Relaxed structures: CsCaBr3

Films of CsCaBr3 with (100) faces were cut to different thicknesses. Each has the bulk's composition, and bare surfaces. Indices refer to the conventional cell of the ordered crystal (Cmcm). The in-plane lattice was held at the bulk's, and all atoms relaxed.

CsCaBr3 (Cmcm), relaxed in HSE06:
{"group": "Cmcm", "cell": {"a": 4.378, "b": 15.208, "c": 11.137}, "sites": [["Br", "4c", 0, 0.0532, 0.25], ["Br", "8f", 0, 0.3746, 0.0441], ["Ca", "4a", 0, 0, 0], ["Cs", "4c", 0, 0.2558, 0.75]]}

The (100) surface of CsCaBr3 (Cmcm), 4.3 Å film, relaxed in HSE06:
20
Lattice="11.1368 0 0 0 15.2169 0 0 0 15.1456" pbc="T T F"
Br -0.001 2.501 5.706
Br 5.569 2.501 5.706
Br 0.001 12.716 5.706
Br 5.568 12.716 5.706
Ca 0 0 6.734
Ca 5.568 0 6.734
Br 2.784 7.609 7.373
Br 8.353 7.608 7.373
Cs 2.784 3.804 7.571
Cs 8.353 3.804 7.574
Cs 2.784 11.413 7.574
Cs 8.353 11.413 7.571
Br 2.784 0.001 7.773
Br 8.353 -0.001 7.773
Ca 0 7.608 8.412
Ca 5.568 7.608 8.412
Br 0.001 5.108 9.44
Br 5.568 5.108 9.44
Br -0.001 10.109 9.44
Br 5.569 10.109 9.44

The (100) surface of CsCaBr3 (Cmcm), 4.3 Å film, relaxed in PBEsol:
20
Lattice="11.0446 0 0 0 14.6414 0 0 0 15.1456" pbc="T T F"
Br 5.549 2.481 5.716
Br 11.018 2.481 5.716
Br 0.027 12.161 5.716
Br 5.496 12.161 5.716
Ca 0 0 6.727
Ca 5.522 0 6.727
Br 2.761 7.343 7.434
Br 8.283 7.299 7.434
Cs 2.761 3.68 7.515
Cs 8.283 10.962 7.515
Cs 8.283 3.641 7.631
Cs 2.761 11 7.631
Br 2.761 0.022 7.711
Br 8.283 14.619 7.711
Ca 0 7.321 8.418
Ca 5.522 7.321 8.418
Br 0.027 4.84 9.429
Br 5.496 4.84 9.429
Br 5.549 9.801 9.429
Br 11.018 9.801 9.429

The (100) surface of CsCaBr3 (Cmcm), 4.3 Å film, relaxed in r2SCAN:
20
Lattice="11.19 0 0 0 14.901 0 0 0 15.1456" pbc="T T F"
Br 5.619 2.494 5.692
Br 11.166 2.494 5.692
Br 0.024 12.407 5.692
Br 5.571 12.407 5.692
Ca 0 0 6.727
Ca 5.595 0 6.727
Br 8.393 7.431 7.428
Br 2.798 7.47 7.428
Cs 2.798 3.742 7.521
Cs 8.393 11.159 7.521
Cs 8.393 3.708 7.625
Cs 2.798 11.193 7.625
Br 2.798 0.02 7.718
Br 8.393 14.881 7.718
Ca 0 7.451 8.418
Ca 5.595 7.451 8.418
Br 0.024 4.956 9.454
Br 5.571 4.956 9.454
Br 5.619 9.945 9.454
Br 11.166 9.945 9.454

The (100) surface of CsCaBr3 (Cmcm), 6.4 Å film, relaxed in HSE06:
30
Lattice="11.1368 0 0 0 15.2169 0 0 0 17.2912" pbc="T T F"
Cs 2.784 0.521 5.235
Cs 8.353 14.696 5.235
Br 8.353 7.387 5.836
Br 2.784 7.83 5.836
Br 5.959 1.907 6.437
Br 10.746 1.907 6.437
Br 0.391 13.31 6.437
Br 5.177 13.31 6.437
Ca 0 7.608 6.692
Ca 5.568 7.608 6.692
Ca 0 0 8.646
Ca 5.568 0 8.646
Br 2.784 0.641 8.646
Cs 8.353 3.39 8.646
Br 0.221 5.667 8.646
Br 5.348 5.667 8.646
Br 5.789 9.55 8.646
Br 10.916 9.55 8.646
Cs 2.784 11.827 8.646
Br 8.353 14.576 8.646
Ca 0 7.608 10.6
Ca 5.568 7.608 10.6
Br 5.959 1.907 10.854
Br 10.746 1.907 10.854
Br 0.391 13.31 10.854
Br 5.177 13.31 10.854
Br 8.353 7.387 11.455
Br 2.784 7.83 11.455
Cs 2.784 0.521 12.057
Cs 8.353 14.696 12.057

The (100) surface of CsCaBr3 (Cmcm), 6.4 Å film, relaxed in PBEsol:
30
Lattice="11.0446 0 0 0 14.6414 0 0 0 17.2912" pbc="T T F"
Cs 2.761 0.495 5.298
Cs 8.283 14.146 5.298
Br 8.283 7.083 5.924
Br 2.761 7.558 5.924
Br 5.903 1.876 6.465
Br 10.664 1.876 6.465
Br 0.381 12.765 6.465
Br 5.141 12.765 6.465
Ca 0 7.321 6.72
Ca 5.522 7.321 6.72
Ca 0 0 8.646
Ca 5.522 0 8.646
Br 2.761 0.611 8.646
Cs 8.283 3.297 8.646
Br 0.246 5.396 8.646
Br 5.276 5.396 8.646
Br 5.768 9.246 8.646
Br 10.799 9.246 8.646
Cs 2.761 11.344 8.646
Br 8.283 14.03 8.646
Ca 0 7.321 10.571
Ca 5.522 7.321 10.571
Br 5.903 1.876 10.826
Br 10.664 1.876 10.826
Br 0.381 12.765 10.826
Br 5.141 12.765 10.826
Br 8.283 7.083 11.367
Br 2.761 7.558 11.367
Cs 2.761 0.495 11.993
Cs 8.283 14.146 11.993

The (100) surface of CsCaBr3 (Cmcm), 6.4 Å film, relaxed in r2SCAN:
30
Lattice="11.19 0 0 0 14.901 0 0 0 17.2912" pbc="T T F"
Cs 2.798 0.512 5.235
Cs 8.393 14.389 5.235
Br 8.393 7.182 5.924
Br 2.798 7.719 5.924
Br 5.976 1.909 6.445
Br 10.809 1.909 6.445
Br 0.381 12.992 6.445
Br 5.214 12.992 6.445
Ca 0 7.451 6.703
Ca 5.595 7.451 6.703
Ca 0 0 8.646
Ca 5.595 0 8.646
Br 2.798 0.584 8.646
Cs 8.393 3.392 8.646
Br 0.267 5.511 8.646
Br 5.328 5.511 8.646
Br 5.862 9.39 8.646
Br 10.923 9.39 8.646
Cs 2.798 11.509 8.646
Br 8.393 14.317 8.646
Ca 0 7.451 10.588
Ca 5.595 7.451 10.588
Br 5.976 1.909 10.846
Br 10.809 1.909 10.846
Br 0.381 12.992 10.846
Br 5.214 12.992 10.846
Br 8.393 7.182 11.367
Br 2.798 7.719 11.367
Cs 2.798 0.512 12.057
Cs 8.393 14.389 12.057

The (100) surface of CsCaBr3 (Cmcm), 8.6 Å film, relaxed in HSE06:
40
Lattice="11.1368 0 0 0 15.2169 0 0 0 19.4368" pbc="T T F"
Br 8.353 7.452 5.987
Br 2.784 7.765 5.987
Br 5.956 2.091 6.448
Br 10.749 2.091 6.448
Cs 2.784 3.452 6.406
Cs 8.353 11.765 6.406
Br 0.388 13.126 6.448
Br 5.181 13.126 6.448
Ca 0 7.608 6.969
Ca 5.568 7.608 6.969
Ca 0 0 8.254
Ca 5.568 0 8.254
Cs 8.353 3.809 8.328
Cs 2.784 11.408 8.328
Br 2.784 0.729 8.765
Br 0.453 5.618 8.752
Br 5.116 5.618 8.752
Br 6.021 9.599 8.752
Br 10.684 9.599 8.752
Br 8.353 14.488 8.765
Br 6.021 1.991 10.685
Br 10.684 1.991 10.685
Br 8.353 6.88 10.672
Br 2.784 8.337 10.672
Br 0.453 13.226 10.685
Br 5.116 13.226 10.685
Cs 2.784 3.799 11.109
Cs 8.353 11.418 11.109
Ca 0 7.608 11.182
Ca 5.568 7.608 11.182
Ca 0 0 12.468
Ca 5.568 0 12.468
Cs 8.353 4.156 13.031
Br 0.388 5.517 12.988
Br 5.181 5.517 12.988
Br 5.956 9.7 12.988
Br 10.749 9.7 12.988
Cs 2.784 11.061 13.031
Br 2.784 0.156 13.449
Br 8.353 15.06 13.449
